Computed properties of ScIn2Se4 (R-3m)

The starting structure is a calculated one from the Alexandria database (agm005908231).

Method
Structure relaxed by r2SCAN+D3(BJ) in the program VASP. Also run on that structure: the hybrid HSE06+D3(BJ) (VASP). Relaxed separately: rev-vdW-DF2 (Quantum ESPRESSO) and BEEF-vdW (VASP).

Computing times, on virtual CPUs of a shared Intel Xeon server
Method | k-points | One run
r2SCAN+D3(BJ) (VASP) | 11×11×11 | not given
rev-vdW-DF2 (Quantum ESPRESSO) | 11×11×11 | 3.7 min on 16 CPUs
BEEF-vdW (VASP) | 11×11×11 | not given
r2SCAN (VASP) | 11×11×11 | not given
HSE06+D3(BJ) (VASP) | 10×10×10 | not given
One run is the wall time to compute the 7-atom cell from scratch, at fixed geometry with those k-points, plus any analysis of its bands, orbitals and charges, which differs between methods. HSE06+D3(BJ) (VASP) takes its exact exchange from every second k-point along each axis.

HSE06+D3(BJ) tends to make a metal's bands too wide and its moments too large, so a GGA is often nearer to measurement. BEEF-vdW is a GGA with nonlocal correlation for dispersion forces, fitted with surface chemistry in mind. The density of states is a broadened average over interpolated bands, and can be 20% or more from the value at the Fermi level itself.

Structure
Trigonal, R-3m (No. 166, hexagonal axes), with a = 4.041 Å, c = 40.717 Å
Sc 3a (0, 0, 0)
Se 6c (0, 0, 0.1297), 6c (0, 0, 0.2981)
In 6c (0, 0, 0.2336)

Properties
Property | r2SCAN+D3(BJ) | HSE06+D3(BJ) | rev-vdW-DF2 | BEEF-vdW
Formation energy (eV/atom) | −1.038 | n/a | −0.862 | −0.862
Volume per atom (Å³) | 27.42 | n/a | 27.77 | 29.69
Density of states at E_F (states/eV per atom) | 0.50 | 0.43 | 0.53 | 0.61

It has no band gap in r2SCAN+D3(BJ), and the states at the Fermi level are mainly Sc d, Se p and In s. It has none in HSE06+D3(BJ) either.